Relaxed structures from a DFT study of interstitial Pd in AlAs (F-43m)

They can include metastable forms and reference structures, such as a clean host or a free molecule. Learned potentials proposed many of the starting structures, and made any amorphous part.

A periodic cell (Al27As27Pd), relaxed in r2SCAN with forces of up to 0.10 eV/Å left:
55
Lattice="-8.5181 0 8.5181 0 8.5181 8.5181 -8.5181 8.5181 0" pbc="T T T"
Al -5.639 2.82 2.864
Al -11.258 8.425 2.875
As -7.064 7.066 4.225
As -4.236 4.269 4.267
As -9.914 9.928 4.25
Al -11.267 5.692 5.601
Al -8.536 8.433 5.6
Al -8.496 2.828 5.682
Al -5.655 5.675 5.689
Al -14.173 8.508 5.666
Al -11.341 11.344 5.67
As -7.227 9.892 7.006
As -7.082 4.256 7.098
As -9.914 7.08 7.086
As -4.257 7.115 7.103
As -12.758 9.927 7.087
As -9.94 12.79 7.081
Pd -5.387 11.076 8.273
Al -8.51 0.017 8.504
Al -11.365 2.853 8.52
Al -14.175 5.722 8.494
Al -8.496 5.673 8.523
Al -2.841 5.677 8.503
Al -11.337 8.507 8.503
Al -5.671 8.541 8.524
Al -14.178 11.348 8.509
Al -8.542 11.341 8.486
As -9.931 4.27 9.936
As -12.76 7.116 9.939
As -7.087 7.109 9.937
As -15.607 9.945 9.931
As -9.932 9.931 9.934
As -12.767 12.776 9.93
As -7.059 12.754 9.901
As -9.89 15.582 9.912
As -4.154 9.873 10.091
Al -8.508 2.846 11.348
Al -5.673 5.674 11.348
Al -11.354 11.348 11.347
Al -8.47 14.165 11.321
Al -11.344 5.687 11.357
Al -14.18 8.532 11.352
Al -8.511 8.514 11.358
As -9.887 12.753 12.736
As -9.941 7.115 12.781
As -7.086 9.929 12.777
As -12.777 9.956 12.783
As -15.616 12.789 12.77
As -12.753 15.597 12.767
Al -8.516 5.688 14.185
Al -11.358 8.535 14.203
Al -14.201 11.369 14.202
As -12.725 12.924 15.54
As -9.939 9.96 15.618
As -15.619 15.636 15.6

A periodic cell (Al64As64Pd, charge +2), relaxed in r2SCAN:
129
Lattice="-11.3574 0 11.3574 0 11.3574 11.3574 -11.3574 11.3574 0" pbc="T T T"
Al -2.831 2.82 0.01
Al -2.833 0.03 2.833
Al -5.666 2.887 2.817
Al -8.513 5.705 2.831
Al -8.53 11.33 2.822
Al -11.364 14.178 2.831
As -4.252 4.289 4.256
As -7.096 7.109 4.252
As -9.946 9.916 4.253
As -12.777 12.782 4.269
Al -5.656 0.123 5.656
Al -8.523 2.899 5.675
Al -2.813 2.886 5.668
Al -11.37 5.705 5.684
Al -5.674 5.7 5.676
Al -8.519 8.511 5.679
Al -11.379 11.33 5.667
Al -5.672 11.319 5.674
Al -8.537 14.094 5.66
As -7.098 4.296 7.098
As -9.948 7.109 7.101
As -4.248 7.109 7.096
As -12.812 9.915 7.102
As -7.098 9.922 7.098
As -9.962 12.724 7.106
As -15.594 12.846 7.108
As -12.741 15.654 7.102
Al -8.541 0.124 8.54
Al -11.384 2.887 8.529
Al -5.673 2.898 8.522
Al -8.523 5.7 8.521
Al -2.826 5.704 8.513
Al -11.371 8.511 8.519
Al -5.677 8.511 8.518
Al -17.02 8.702 8.544
Al -8.524 11.319 8.523
Al -2.817 11.329 8.53
Al -14.184 11.401 8.501
Al -5.657 14.092 8.539
Al -11.366 14.175 8.501
Al -8.532 16.877 8.542
As -9.944 4.288 9.941
As -12.8 7.101 9.938
As -7.1 7.109 9.945
As -9.951 9.918 9.949
As -4.251 9.916 9.944
As -12.777 12.788 9.945
As -15.604 15.655 9.947
As -12.748 18.463 9.934
As -15.588 10.001 9.968
As -7.106 12.724 9.961
As -18.446 12.845 9.958
As -9.962 15.562 9.964
Al -16.998 5.673 11.325
Al -11.363 0.03 11.365
Al -8.53 2.886 11.38
Al -11.371 5.683 11.367
Al -5.683 5.704 11.366
Al -14.189 8.529 11.367
Al -8.52 8.511 11.367
Al -5.666 11.33 11.376
Al -17.055 11.401 11.373
Al -11.354 11.358 11.353
Al -14.199 14.214 11.354
Al -8.498 14.175 11.368
Al -11.358 17.03 11.36
Al -14.182 19.887 11.369
As -18.451 9.916 12.747
As -7.103 15.652 12.748
As -12.776 4.25 12.778
As -15.611 7.101 12.762
As -9.942 7.101 12.793
As -7.103 9.916 12.807
As -12.777 9.953 12.777
As -21.282 12.782 12.776
As -15.609 12.788 12.777
As -9.946 12.789 12.777
As -4.271 12.782 12.779
As -12.777 15.624 12.777
As -18.451 15.652 12.806
As -15.618 18.463 12.801
As -9.936 18.463 12.753
As -12.777 21.319 12.777
Al -14.182 5.683 14.188
Al -17.033 8.511 14.187
Al -11.365 8.529 14.187
Al -14.2 11.358 14.2
Al -8.499 11.403 14.181
Al -17.055 14.174 14.186
Al -11.355 14.215 14.2
Al -19.912 17.03 14.23
Al -14.196 17.03 14.194
Al -17.008 19.912 14.231
Al -11.372 19.887 14.186
As -12.753 7.101 15.617
As -15.603 9.917 15.606
As -9.966 10.003 15.585
As -18.448 12.725 15.593
As -12.777 12.788 15.608
As -7.109 12.846 15.596
As -21.284 15.566 15.622
As -15.593 15.562 15.59
As -9.95 15.656 15.607
As -12.807 18.463 15.621
As -15.63 21.359 15.625
As -18.449 18.452 15.676
Al -14.183 8.511 17.035
Al -8.535 8.7 17.009
Al -17.021 16.877 17.014
Al -22.671 17.029 17
Al -14.24 19.914 17.007
Al -11.371 11.402 17.053
Al -14.188 14.175 17.053
As -15.59 12.724 18.449
As -9.961 12.846 18.445
As -15.689 18.451 18.449
As -12.742 9.915 18.452
As -18.454 15.457 18.458
As -12.813 15.654 18.452
As -21.222 18.453 18.464
Pd -18.455 18.511 18.458
As -18.457 21.479 18.454
Al -14.24 17.03 19.913
Al -22.672 19.914 19.905
As -18.462 18.451 21.236
As -12.776 12.782 21.285
As -15.626 15.565 21.291
As -21.282 21.359 21.287
Al -19.904 19.912 22.68

A periodic cell (Al64As64Pd), relaxed in r2SCAN:
129
Lattice="-11.3574 0 11.3574 0 11.3574 11.3574 -11.3574 11.3574 0" pbc="T T T"
Al -0.012 0.01 0.007
Al -5.592 5.584 0.072
Al -0.001 2.824 2.824
Al -8.521 5.684 2.835
Al -2.838 5.673 2.836
Al -11.357 8.517 2.84
Al -5.683 8.519 2.836
As -4.26 4.257 4.254
As -7.1 7.101 4.255
As -9.94 9.942 4.258
As -12.776 12.774 4.255
Al -5.617 0.046 5.613
Al -0.069 5.591 5.596
Al -8.52 2.847 5.675
Al -2.844 2.833 5.673
Al -5.679 5.68 5.673
Al -14.202 8.516 5.687
Al -8.521 8.519 5.676
Al -2.844 8.519 5.675
Al -11.357 11.357 5.681
Al -8.515 14.201 5.686
As -7.101 4.266 7.095
As -9.942 7.102 7.095
As -4.262 7.101 7.095
As -12.782 9.942 7.098
As -7.101 9.941 7.094
As -15.611 12.785 7.099
As -9.94 12.783 7.097
As -12.795 15.599 7.099
Al -8.513 0.036 8.502
Al -11.364 2.85 8.513
Al -5.682 2.846 8.515
Al -8.522 5.684 8.516
Al -2.842 5.684 8.515
Al -11.361 8.521 8.516
Al -5.683 8.52 8.515
Al -0.017 8.51 8.493
Al -14.2 11.357 8.522
Al -8.522 11.358 8.515
Al -2.848 11.361 8.51
Al -11.354 14.2 8.522
Al -5.692 14.201 8.51
As -9.943 4.267 9.936
As -12.784 7.104 9.935
As -7.103 7.103 9.936
As -15.628 9.948 9.938
As -9.943 9.942 9.936
As -4.264 9.942 9.934
As -18.455 12.793 9.943
As -12.782 12.784 9.938
As -7.104 12.781 9.933
As -15.619 15.623 9.935
As -9.942 15.632 9.935
As -12.781 18.461 9.938
Al -14.204 8.525 11.35
Al -8.527 14.2 11.347
Al -8.521 2.849 11.357
Al -11.361 5.685 11.355
Al -5.682 5.683 11.356
Al -19.856 8.506 11.362
Al -8.523 8.522 11.356
Al -2.845 8.519 11.353
Al -17.037 11.367 11.359
Al -11.364 11.362 11.357
Al -5.686 11.357 11.353
Al -14.2 14.204 11.358
Al -2.826 14.18 11.354
Al -11.362 17.041 11.355
As -12.776 4.256 12.771
As -15.602 7.1 12.788
As -9.943 7.105 12.777
As -18.455 9.949 12.778
As -12.785 9.945 12.775
As -7.104 9.942 12.776
As -21.291 12.772 12.769
As -15.623 12.79 12.777
As -9.944 12.785 12.774
As -4.258 12.772 12.772
As -18.461 15.627 12.778
As -12.784 15.629 12.776
As -7.104 15.597 12.791
As -15.624 18.463 12.776
As -9.943 18.46 12.773
As -12.774 21.291 12.77
Al -8.518 5.692 14.199
Al -11.36 8.526 14.195
Al -5.692 8.517 14.198
Al -19.873 11.36 14.199
Al -14.203 11.366 14.193
Al -8.528 11.358 14.193
Al -2.83 11.353 14.185
Al -17.041 14.207 14.199
Al -11.366 14.203 14.191
Al -5.677 14.188 14.197
Al -14.204 17.044 14.198
As -12.79 7.1 15.6
As -15.619 9.941 15.61
As -9.948 9.949 15.617
As -18.458 12.784 15.618
As -12.787 12.789 15.613
As -7.104 12.784 15.605
As -21.288 15.593 15.59
As -15.626 15.63 15.618
As -9.942 15.621 15.611
As -18.469 18.47 15.63
As -12.781 18.462 15.618
As -15.6 21.287 15.596
Al -17.038 11.359 17.032
Al -11.368 11.367 17.028
Al -14.206 14.206 17.033
Al -17.047 17.046 17.041
Al -11.362 17.038 17.032
Al -8.539 8.525 17.052
As -12.789 9.951 18.446
As -9.952 12.795 18.445
As -21.437 18.393 18.353
As -18.409 21.41 18.392
As -15.625 12.784 18.452
As -18.468 15.634 18.461
As -12.786 15.626 18.453
As -15.637 18.47 18.461
Pd -19.714 19.627 19.736
Al -14.205 17.05 19.868
Al -19.881 17.065 19.88
Al -17.063 19.879 19.889
As -12.774 12.772 21.285
As -15.592 15.591 21.282
As -21.304 21.316 21.294
As -18.353 18.38 21.441

A periodic cell (Al64As64Pd, charge +1, net moment 1 μB), relaxed in r2SCAN:
129
Lattice="-11.3574 0 11.3574 0 11.3574 11.3574 -11.3574 11.3574 0" pbc="T T T"
Al -2.834 0.017 2.833
Al -5.67 2.866 2.825
Al -8.515 5.69 2.832
Al -8.523 11.335 2.826
Al -11.36 14.183 2.832
As -4.253 4.276 4.255
As -7.096 7.103 4.253
As -9.942 9.925 4.254
As -12.776 12.78 4.264
Al -5.659 0.081 5.659
Al -8.521 2.871 5.674
Al -2.821 2.867 5.671
Al -11.366 5.69 5.68
Al -5.674 5.69 5.676
Al -8.519 8.512 5.677
Al -11.371 11.335 5.671
Al -5.672 11.331 5.674
Al -8.533 14.12 5.662
As -7.097 4.279 7.097
As -9.944 7.103 7.098
As -4.25 7.103 7.096
As -12.797 9.923 7.097
As -7.097 9.926 7.097
As -9.954 12.74 7.102
As -15.598 12.82 7.102
As -12.753 15.638 7.098
Al -8.535 0.081 8.533
Al -11.373 2.867 8.523
Al -5.673 2.871 8.519
Al -8.52 5.689 8.518
Al -2.828 5.69 8.514
Al -11.367 8.511 8.517
Al -5.676 8.511 8.518
Al -8.521 11.331 8.52
Al -2.822 11.335 8.524
Al -14.183 11.384 8.503
Al -5.66 14.119 8.534
Al -11.363 14.179 8.504
Al -8.532 16.918 8.54
Al -17.005 8.653 8.553
As -9.942 4.276 9.939
As -12.791 7.098 9.936
As -7.098 7.103 9.941
As -9.945 9.922 9.942
As -4.253 9.925 9.94
As -12.775 12.784 9.941
As -15.608 15.639 9.941
As -12.759 18.461 9.933
As -15.585 9.992 9.969
As -7.102 12.741 9.953
As -18.449 12.819 9.951
As -9.957 15.576 9.959
Al -11.36 0.017 11.361
Al -8.524 2.865 11.369
Al -11.364 5.679 11.361
Al -5.679 5.689 11.361
Al -14.188 8.519 11.365
Al -8.518 8.511 11.363
Al -5.67 11.336 11.368
Al -17.049 11.385 11.37
Al -11.354 11.355 11.352
Al -14.197 14.207 11.354
Al -8.503 14.179 11.365
Al -2.833 14.182 11.362
Al -11.358 17.036 11.359
Al -14.187 19.879 11.361
As -12.776 4.253 12.776
As -15.612 7.098 12.766
As -9.939 7.098 12.785
As -18.453 9.924 12.758
As -12.776 9.946 12.775
As -7.098 9.924 12.792
As -21.286 12.779 12.776
As -15.61 12.784 12.777
As -9.943 12.784 12.774
As -4.266 12.779 12.776
As -18.453 15.635 12.792
As -12.776 15.622 12.775
As -7.099 15.636 12.759
As -15.616 18.46 12.787
As -9.936 18.461 12.764
As -12.776 21.307 12.775
Al -14.187 5.679 14.191
Al -17.034 8.511 14.188
Al -11.364 8.519 14.186
Al -14.199 11.355 14.198
Al -8.503 11.386 14.18
Al -17.049 14.179 14.187
Al -11.354 14.207 14.197
Al -19.899 17.023 14.211
Al -14.194 17.035 14.192
Al -17.014 19.896 14.213
Al -11.364 19.879 14.19
As -12.761 7.098 15.615
As -15.607 9.922 15.609
As -9.968 9.993 15.581
As -18.449 12.741 15.599
As -12.777 12.784 15.609
As -7.103 12.82 15.599
As -21.286 15.582 15.619
As -15.595 15.576 15.592
As -9.944 15.64 15.61
As -18.455 18.456 15.636
As -12.793 18.461 15.618
As -15.623 21.334 15.618
Al -14.185 8.511 17.035
Al -8.547 8.653 16.996
Al -11.369 11.385 17.047
Al -14.189 14.179 17.047
Al -17.019 16.917 17.012
Al -22.688 17.022 17.009
Al -14.222 19.897 17.013
As -9.955 12.82 18.448
As -12.754 9.923 18.454
As -15.597 12.74 18.45
As -18.454 15.49 18.456
As -12.798 15.638 18.453
As -21.26 18.456 18.454
Pd -18.454 18.511 18.454
As -15.649 18.456 18.454
As -18.456 21.43 18.452
Al -14.22 17.023 19.9
Al -22.687 19.897 19.895
As -12.776 12.779 21.288
As -15.622 15.582 21.291
As -18.453 18.456 21.272
As -21.285 21.334 21.289
Al -17.01 17.023 22.698
Al -19.894 19.896 22.694

A periodic cell (Al64As64Pd), relaxed in r2SCAN:
129
Lattice="-11.3574 0 11.3574 0 11.3574 11.3574 -11.3574 11.3574 0" pbc="T T T"
Al -2.841 0.003 2.842
Al -5.675 2.847 2.848
Al -11.353 8.517 2.84
As -7.087 7.078 4.235
As -9.947 9.944 4.247
As -4.259 4.269 4.266
As -12.777 12.782 4.258
Al -8.575 8.441 5.601
Al -5.68 0.006 5.682
Al -8.516 2.844 5.684
Al -2.839 2.843 5.679
Al -11.355 5.679 5.674
Al -5.674 5.686 5.69
Al -14.196 8.521 5.677
Al -2.851 8.536 5.69
Al -11.361 11.36 5.68
Al -5.692 11.374 5.689
As -7.243 9.885 7.015
As -7.099 4.268 7.102
As -9.949 7.088 7.1
As -4.269 7.118 7.109
As -12.781 9.944 7.099
As -15.618 12.785 7.1
As -9.952 12.795 7.094
As -12.784 15.627 7.098
Pd -5.401 11.076 8.275
Al -8.519 0.008 8.521
Al -11.358 2.844 8.525
Al -5.681 2.845 8.521
Al -14.199 5.687 8.517
Al -8.514 5.686 8.525
Al -2.85 5.686 8.514
Al -17.039 8.526 8.52
Al -11.359 8.524 8.516
Al -5.683 8.541 8.53
Al -14.2 11.363 8.52
Al -8.548 11.351 8.5
Al -2.853 11.37 8.53
Al -11.366 14.206 8.516
As -9.941 4.27 9.942
As -12.778 7.105 9.936
As -7.103 7.116 9.942
As -15.619 9.945 9.94
As -9.947 9.942 9.945
As -18.46 12.787 9.941
As -12.781 12.785 9.939
As -7.088 12.777 9.926
As -15.619 15.626 9.939
As -9.928 15.611 9.932
As -12.749 18.433 9.927
As -4.17 9.87 10.098
Al -11.361 0.013 11.354
Al -8.523 2.848 11.362
Al -14.198 2.852 11.363
Al -17.036 5.691 11.36
Al -11.36 5.688 11.363
Al -5.685 5.687 11.354
Al -19.876 8.528 11.357
Al -14.198 8.523 11.357
Al -8.523 8.526 11.363
Al -5.659 11.347 11.383
Al -17.04 11.365 11.359
Al -11.364 11.361 11.359
Al -14.201 14.201 11.357
Al -8.512 14.197 11.353
Al -11.339 17.021 11.356
Al -14.109 19.79 11.425
As -12.783 4.274 12.783
As -15.619 7.112 12.78
As -9.945 7.112 12.782
As -18.459 9.948 12.78
As -12.784 9.946 12.779
As -7.106 9.942 12.786
As -21.301 12.788 12.78
As -15.621 12.786 12.779
As -9.926 12.776 12.766
As -4.256 12.794 12.788
As -18.461 15.628 12.78
As -12.772 15.616 12.774
As -7.092 15.612 12.768
As -15.617 18.443 12.792
As -9.933 18.456 12.774
As -12.76 21.301 12.791
Al -11.362 2.852 14.198
Al -14.201 5.692 14.204
Al -8.525 5.689 14.198
Al -17.033 8.535 14.199
Al -11.365 8.528 14.204
Al -5.677 8.525 14.198
Al -19.876 11.37 14.198
Al -14.208 11.36 14.198
Al -8.519 11.361 14.203
Al -17.044 14.202 14.197
Al -11.339 14.196 14.18
Al -14.191 17.034 14.198
Al -8.514 17.023 14.181
As -12.788 7.116 15.625
As -9.94 9.946 15.622
As -15.627 9.956 15.629
As -18.465 12.793 15.621
As -12.752 12.771 15.592
As -7.099 12.785 15.619
As -21.305 15.632 15.619
As -15.618 15.63 15.606
As -9.933 15.617 15.612
As -18.455 18.463 15.615
As -12.774 18.458 15.615
As -15.617 21.301 15.62
Al -11.366 5.693 17.039
Al -8.518 8.523 17.036
Al -11.358 11.36 17.047
Al -19.885 14.21 17.034
Al -14.119 14.254 16.961
Al -17.035 17.044 17.037
As -15.559 12.926 18.383
As -12.79 9.956 18.465
As -9.94 12.786 18.46
As -18.47 15.638 18.45
As -12.764 15.632 18.458
As -21.3 18.47 18.456
As -15.618 18.465 18.456
As -18.459 21.303 18.458
Al -11.361 8.535 19.872
Al -17.025 14.237 19.859
Al -19.881 17.05 19.874
As -12.786 12.792 21.3
As -15.615 15.635 21.304
As -18.459 18.465 21.297
As -21.299 21.305 21.297

A periodic cell (Al27As27Pd, charge +1, net moment 1 μB), relaxed in r2SCAN with forces of up to 0.19 eV/Å left:
55
Lattice="-8.5181 0 8.5181 0 8.5181 8.5181 -8.5181 8.5181 0" pbc="T T T"
Al -0.107 2.937 2.855
Al -5.712 8.513 2.872
As -4.313 4.276 4.2
As -9.972 9.92 4.228
As -7.131 7.074 4.253
Al -2.825 2.936 5.575
Al -0.103 5.641 5.574
Al -5.708 5.667 5.671
Al -8.539 8.509 5.66
Al -2.869 8.504 5.671
Al -5.709 11.338 5.663
As -12.657 9.969 7.015
As -7.114 4.228 7.085
As -9.947 7.074 7.068
As -4.285 7.08 7.08
As -7.124 9.923 7.075
As -9.956 12.774 7.081
Pd -14.499 8.763 8.233
Al -5.693 2.839 8.502
Al -8.529 5.667 8.489
Al -2.871 5.666 8.496
Al -11.325 8.511 8.49
Al -5.708 8.497 8.49
Al -0.045 8.532 8.523
Al -8.536 11.338 8.491
Al -2.875 11.329 8.488
Al -5.702 14.134 8.496
As -10.001 4.276 9.884
As -12.828 7.117 9.889
As -7.118 7.078 9.913
As -9.942 9.93 9.928
As -4.29 9.917 9.906
As -12.791 12.748 9.927
As -7.132 12.752 9.923
As -9.957 15.583 9.922
As -15.702 9.976 10.066
Al -11.406 5.689 11.311
Al -5.7 5.668 11.329
Al -8.525 8.502 11.33
Al -2.872 8.507 11.321
Al -11.369 11.336 11.349
Al -5.708 11.33 11.321
Al -8.538 14.172 11.347
As -9.995 7.106 12.722
As -12.791 9.931 12.773
As -7.118 9.924 12.754
As -15.636 12.773 12.758
As -9.951 12.752 12.762
As -12.788 15.583 12.758
Al -5.67 8.532 14.149
Al -8.534 11.334 14.181
Al -11.366 14.169 14.177
As -15.686 15.463 15.544
As -9.961 9.921 15.596
As -12.793 12.752 15.583

A periodic cell (Al27As27Pd), relaxed in r2SCAN with forces of up to 0.17 eV/Å left:
55
Lattice="-8.5181 0 8.5181 0 8.5181 8.5181 -8.5181 8.5181 0" pbc="T T T"
Al -5.673 5.666 0.008
Al -2.876 0.014 2.861
Al -2.849 5.67 2.853
Al -5.677 8.508 2.857
Al -8.529 11.359 2.856
As -4.272 4.25 4.27
As -7.108 7.093 4.266
As -9.946 9.934 4.269
Al -5.69 5.67 5.684
Al 0 5.67 5.671
Al -8.526 8.511 5.685
Al -2.851 8.514 5.671
Al -11.372 11.345 5.685
Al -5.762 0.04 5.779
Al -8.478 2.762 5.775
As -7.105 4.259 7.12
As -9.95 7.092 7.094
As -4.273 7.103 7.09
As -12.783 9.931 7.125
As -7.097 9.934 7.088
As -9.931 12.762 7.084
Al -5.745 2.777 8.504
Al -8.535 5.683 8.529
Al -2.852 5.657 8.481
Al -11.356 8.502 8.53
Al -5.69 8.515 8.518
Al -8.515 11.343 8.511
Al -2.857 11.363 8.525
Al -8.541 17.022 8.549
As -12.835 12.731 9.836
As -9.949 4.258 9.948
As -12.782 7.093 9.95
As -7.101 7.097 9.94
As -9.934 9.935 9.934
As -4.277 9.944 9.934
As -7.093 12.761 9.931
As -9.962 15.608 9.946
As -15.643 9.914 9.965
Al -8.524 8.509 11.359
Al -5.691 11.345 11.373
Al -11.341 11.377 11.356
Al -14.178 14.21 11.367
Al -8.508 14.162 11.37
Pd -11.529 14.056 11.613
As -9.942 7.096 12.781
As -12.771 9.949 12.767
As -7.112 9.925 12.796
As -15.606 12.782 12.772
As -12.88 15.767 12.849
As -9.812 12.691 12.857
Al -14.196 11.354 14.191
Al -11.375 14.199 14.175
As -12.782 12.78 15.608
As -9.961 9.909 15.652
As -15.655 15.597 15.661

A periodic cell (Al27As27Pd, charge +2), relaxed in HSE06:
55
Lattice="-8.5181 0 8.5181 0 8.5181 8.5181 -8.5181 8.5181 0" pbc="T T T"
Al -0.013 0.006 0.016
Al -2.822 0.159 2.822
Al -5.701 2.889 2.849
Al -2.841 5.642 2.845
Al -5.719 8.394 2.828
As -4.274 4.272 4.274
As -7.157 7.033 4.282
As -9.902 10.025 4.285
Al -5.726 0.157 5.72
Al -2.846 2.887 5.696
Al -5.707 5.644 5.701
Al -11.368 5.898 5.709
Al -2.823 8.393 5.719
Al -8.533 8.525 5.656
Al -5.698 11.16 5.711
As -7.131 4.243 7.121
As -4.285 7.033 7.148
As -7.147 9.888 7.146
As -9.931 12.797 7.125
As -9.917 7.156 7.152
As -12.778 10.023 7.152
Al -11.326 2.85 8.477
Al -8.532 5.663 8.53
Al -11.414 8.527 8.533
Al -5.652 8.528 8.528
Al -8.533 11.362 8.532
Al -14.253 11.366 8.587
Al -11.336 14.224 8.583
As -9.931 4.246 9.943
As -12.779 7.032 9.914
As -7.151 7.16 9.909
As -9.919 9.886 9.917
As -4.289 10.026 9.908
As -7.135 12.797 9.937
As -15.608 9.885 9.968
As -12.773 12.76 10.046
As -9.978 15.688 9.968
Al -5.702 5.895 11.35
Al -16.979 11.366 11.331
Al -8.598 14.228 11.333
Al -8.533 8.527 11.409
Al -11.367 11.16 11.353
As -9.908 7.031 12.78
As -12.789 9.736 12.794
As -7.163 10.028 12.777
As -15.515 12.76 12.812
Pd -12.792 12.842 12.792
As -10.068 12.759 12.769
As -12.796 15.845 12.784
Al -16.986 14.226 14.247
Al -8.604 11.366 14.252
As -12.808 12.757 15.535
As -9.972 9.884 15.617
As -15.607 15.687 15.612
Al -14.247 14.224 16.997

A periodic cell (Al27As27Pd, charge +1, net moment 1 μB), relaxed in HSE06:
55
Lattice="-8.5181 0 8.5181 0 8.5181 8.5181 -8.5181 8.5181 0" pbc="T T T"
Al -0.013 0.006 0.014
Al -2.833 0.099 2.832
Al -5.702 2.87 2.849
Al -2.844 5.659 2.848
Al -5.712 8.435 2.835
As -4.274 4.268 4.273
As -7.142 7.063 4.279
As -9.923 9.99 4.281
Al -5.714 0.096 5.709
Al -2.846 2.869 5.697
Al -5.704 5.66 5.699
Al -11.349 5.833 5.725
Al -2.832 8.434 5.713
Al -8.529 8.527 5.67
Al -5.7 11.23 5.712
As -7.127 4.252 7.119
As -4.282 7.063 7.135
As -9.92 7.152 7.147
As -7.133 9.914 7.134
As -12.782 9.989 7.134
As -9.937 12.794 7.119
Al -11.347 2.841 8.505
Al -8.533 5.67 8.53
Al -11.398 8.527 8.536
Al -5.667 8.528 8.527
Al -8.532 11.367 8.532
Al -5.715 14.211 8.502
Al -14.234 11.358 8.559
Al -11.349 14.211 8.56
As -9.937 4.254 9.945
As -12.783 7.063 9.929
As -7.149 7.154 9.914
As -9.932 9.914 9.929
As -4.285 9.992 9.927
As -7.128 12.795 9.942
As -15.616 9.91 9.962
As -12.789 12.781 9.989
As -9.967 15.661 9.96
Al -5.719 5.832 11.334
Al -17.01 11.358 11.349
Al -8.572 14.213 11.348
Al -8.537 8.528 11.394
Al -11.364 11.23 11.352
As -9.923 7.062 12.785
As -12.79 9.798 12.793
As -7.143 9.992 12.782
As -15.574 12.78 12.795
Pd -12.792 12.844 12.79
As -10.009 12.78 12.786
As -12.794 15.773 12.786
Al -8.573 11.359 14.232
Al -17.01 14.212 14.233
As -9.965 9.91 15.621
As -12.792 12.779 15.591
As -15.617 15.66 15.62

A periodic cell (Al27As27Pd), relaxed in HSE06:
55
Lattice="-8.5181 0 8.5181 0 8.5181 8.5181 -8.5181 8.5181 0" pbc="T T T"
Al -2.75 2.734 0.054
Al -0.037 2.739 2.766
Al -8.503 5.66 2.844
Al -2.83 5.663 2.833
Al -11.291 8.52 2.784
Al -5.659 8.506 2.849
As -4.247 4.248 4.251
As -7.085 7.087 4.258
As -9.928 9.91 4.26
Al -5.665 0.036 5.66
Al -5.668 5.662 5.675
Al -8.497 8.502 5.684
Al -2.847 8.51 5.664
Al -11.344 11.348 5.67
As -7.096 4.256 7.095
As -9.934 7.1 7.097
As -4.254 7.09 7.091
As -12.764 9.949 7.102
As -7.089 9.945 7.091
As -9.928 12.771 7.093
Al -14.16 5.655 8.525
Al -8.513 5.675 8.512
Al -11.346 8.518 8.517
Al -5.68 8.507 8.504
Al -8.511 11.349 8.514
Al -14.186 11.363 8.517
Al -11.359 14.179 8.509
As -9.922 4.244 9.934
As -12.76 7.101 9.94
As -7.101 7.104 9.93
As -15.59 9.9 9.91
As -9.939 9.947 9.935
As -4.251 9.908 9.938
As -12.781 12.787 9.949
As -7.089 12.769 9.931
As -9.908 15.586 9.913
Al -8.519 8.521 11.345
Al -5.665 11.349 11.347
Al -5.693 5.68 11.369
Al -11.358 11.36 11.358
As -15.743 12.72 12.67
As -12.738 15.718 12.722
As -9.942 7.105 12.762
As -12.779 9.95 12.78
As -7.105 9.953 12.762
As -9.95 12.788 12.779
Pd -14.028 13.943 14.058
Al -8.527 5.661 14.165
Al -14.19 11.385 14.199
Al -8.52 11.365 14.186
Al -11.376 14.194 14.209
As -9.904 9.898 15.596
As -15.598 15.617 15.598
As -12.661 12.703 15.757
Al -17.016 17.007 17.022

A periodic cell (Al27As27Pd, charge +4), relaxed in HSE06:
55
Lattice="-8.5181 0 8.5181 0 8.5181 8.5181 -8.5181 8.5181 0" pbc="T T T"
Al -5.616 5.62 0.118
Al -0.129 2.777 2.711
Al -5.675 2.844 2.855
Al -8.495 5.666 2.867
Al -2.861 5.654 2.858
Al -5.683 8.482 2.867
As -4.273 4.248 4.266
As -7.097 7.077 4.265
As -9.946 9.908 4.297
Al -5.692 0.106 5.635
Al -0.128 5.661 5.625
Al -8.509 2.847 5.685
Al -2.873 2.842 5.657
Al -11.245 5.631 5.735
Al -5.691 5.664 5.673
Al -8.495 8.482 5.681
Al -2.867 8.481 5.679
Al -5.636 11.239 5.727
As -7.098 4.249 7.088
As -9.909 7.098 7.124
As -4.278 7.071 7.081
As -12.757 9.902 7.137
As -7.116 9.893 7.116
As -9.929 12.734 7.126
Al -5.712 2.846 8.497
Al -8.506 5.655 8.504
Al -2.879 5.681 8.488
Al -11.333 8.488 8.546
Al -5.681 8.48 8.497
Al -0.135 8.611 8.547
Al -8.494 11.331 8.538
Al -2.861 11.352 8.501
As -9.983 4.275 9.896
As -7.128 7.098 9.917
As -15.588 9.902 9.934
As -9.937 9.928 9.94
As -4.312 9.95 9.898
As -9.945 15.544 9.934
As -12.754 7.098 9.969
As -12.76 12.733 9.951
As -7.111 12.746 9.963
Al -5.72 5.677 11.243
Al -2.81 8.611 11.224
Al -8.528 8.51 11.348
Al -11.343 11.332 11.382
As -9.961 7.099 12.745
As -7.128 9.939 12.75
As -12.762 9.894 12.76
As -15.611 12.582 12.787
As -9.918 12.747 12.764
As -12.621 15.582 12.793
Pd -14.608 14.58 13.824
As -9.982 9.95 15.562
As -12.799 12.782 15.586
As -15.607 15.576 15.801
